Relaxed structures: AgInO2

In AgInO2, a fraction x of the In atoms was replaced by Ga. Every composition used one cell of 12 atoms with 3 of these sites, and the atoms and the lattice relaxed.

AgInO2 (started in R-3m), relaxed in LDA (Quantum ESPRESSO):
{"group": "C2/m", "cell": {"a": 5.605, "b": 3.236, "c": 6.485, "beta": 106.75}, "sites": [["Ag", "2a", 0, 0, 0], ["In", "2d", 0, 0.5, 0.5], ["O", "4i", 0.1094, 0, 0.3283]]}

Ag3In2GaO6 (C2/m), relaxed in r2SCAN (VASP):
{"group": "C2/m", "cell": {"a": 5.521, "b": 9.571, "c": 6.544, "beta": 106.43}, "sites": [["Ag", "2a", 0, 0, 0], ["Ag", "4g", 0, 0.3415, 0], ["Ga", "2d", 0, 0.5, 0.5], ["In", "4h", 0, 0.1667, 0.5], ["O", "4i", 0.1329, 0, 0.3322], ["O", "8j", 0.0991, 0.3445, 0.3324]]}

Ag3In2GaO6 (C2/m), relaxed in PBEsol (VASP):
{"group": "C2/m", "cell": {"a": 5.514, "b": 9.559, "c": 6.499, "beta": 106.49}, "sites": [["Ag", "2a", 0, 0, 0], ["Ag", "4g", 0, 0.3422, 0], ["Ga", "2d", 0, 0.5, 0.5], ["In", "4h", 0, 0.1666, 0.5], ["O", "4i", 0.1326, 0, 0.3309], ["O", "8j", 0.0988, 0.3445, 0.3312]]}

Ag3In2GaO6 (C2/m), relaxed in LDA (Quantum ESPRESSO):
{"group": "C2/m", "cell": {"a": 5.436, "b": 9.426, "c": 6.435, "beta": 106.42}, "sites": [["Ag", "2a", 0, 0, 0], ["Ag", "4g", 0, 0.3421, 0], ["Ga", "2d", 0, 0.5, 0.5], ["In", "4h", 0, 0.1667, 0.5], ["O", "4i", 0.132, 0, 0.3308], ["O", "8j", 0.0989, 0.3443, 0.331]]}

Ag3InGa2O6 (C2/m), relaxed in r2SCAN (VASP):
{"group": "C2/m", "cell": {"a": 5.346, "b": 9.262, "c": 6.495, "beta": 105.94}, "sites": [["Ag", "2a", 0, 0, 0], ["Ag", "4g", 0, 0.3276, 0], ["Ga", "4h", 0, 0.1667, 0.5], ["In", "2d", 0, 0.5, 0.5], ["O", "4i", 0.0882, 0, 0.3348], ["O", "8j", 0.1232, 0.322, 0.335]]}

Ag3InGa2O6 (C2/m), relaxed in PBEsol (VASP):
{"group": "C2/m", "cell": {"a": 5.339, "b": 9.251, "c": 6.454, "beta": 106.03}, "sites": [["Ag", "2a", 0, 0, 0], ["Ag", "4g", 0, 0.3271, 0], ["Ga", "4h", 0, 0.1666, 0.5], ["In", "2d", 0, 0.5, 0.5], ["O", "4i", 0.0877, 0, 0.3335], ["O", "8j", 0.1228, 0.3219, 0.3337]]}
